Fe3Ni5 (Cmmm)

This crystal was derived from Co3Ni5 (Cmmm) by replacing Co by Fe.

Method
Our DFT code relaxed the cell in r2SCAN, with our DFT code's soft PAW datasets, plane waves to 500 eV, Gaussian smearing of 0.1 eV. A copy was also relaxed with the hybrid HSE06 (our DFT code), PBEsol (our DFT code) and the machine-learned potential PET-OMat-S.

Computing times, on virtual CPUs of a shared AMD EPYC server
Method | k-points | One run
r2SCAN (our DFT code) | 8×8×12 | 1.8 min on 2 CPUs
PBEsol (our DFT code) | 8×8×12 | 2.1 min on 1 CPU
r2SCAN (our DFT code, second run) | 8×8×12 | 80 s on 2 CPUs
mTASK (VASP) | 8×8×12 | not given
HSE06 (our DFT code) | 7×7×10 | 68 s on 16 CPUs
PET-OMat-S | n/a | under 1 s on 1 CPU
One run is the wall time to compute the 8-atom cell from scratch, at fixed geometry with those k-points, plus any analysis of its bands, orbitals and charges, which differs between methods.

r2SCAN tends to overstate a metal's moments. HSE06 tends to make a metal's bands too wide and its moments too large, so a GGA is often nearer to measurement. The density of states is a broadened average over interpolated bands, and can be 20% or more from the value at the Fermi level itself. Bulk Fe3Ni5 was computed with parallel spins. At its relaxed geometry under PBEsol, the lower of two antiparallel starts ends about 55 meV per magnetic atom higher, and no other order was tried.

Structure
The crystal is orthorhombic (Cmmm). Its primitive cell in POSCAR format:
Fe3Ni5
1.0
3.5541 -3.5333 0
3.5541 3.5333 0
0 0 3.5082
Fe Ni
3 5
Direct
0 0 0
0.2542 0.2542 0.5
0.7458 0.7458 0.5
0.5 0.5 0
0 0.5 0
0.5 0 0
0.7499 0.2501 0.5
0.2501 0.7499 0.5

Properties
Property | r2SCAN | HSE06 | PBEsol | PET-OMat-S
Formation energy (eV/atom) | −0.105 | −0.204 | −0.056 | −0.065
Spin moment per atom (μB) | 1.54 | 1.70 | 1.38 | n/a
Volume per atom (Å³) | 11.01 | 11.43 | 10.69 | 11.10
Bulk modulus (GPa) | 205 | n/a | 222 | 164
Density of states within 0.4 eV of E_F (states/eV per atom) | 0.63 | 0.27 | 0.87 | n/a
Shear modulus (GPa) | 97 | n/a | 105 | 87
Debye temperature from elasticity (K) | 499 | n/a | 518 | 473

It has no band gap in r2SCAN, and the states at the Fermi level are mainly Ni d and Fe d. It has none in HSE06 either.

Stability
At 0 K, PBEsol finds no imaginary vibration at the zone centre.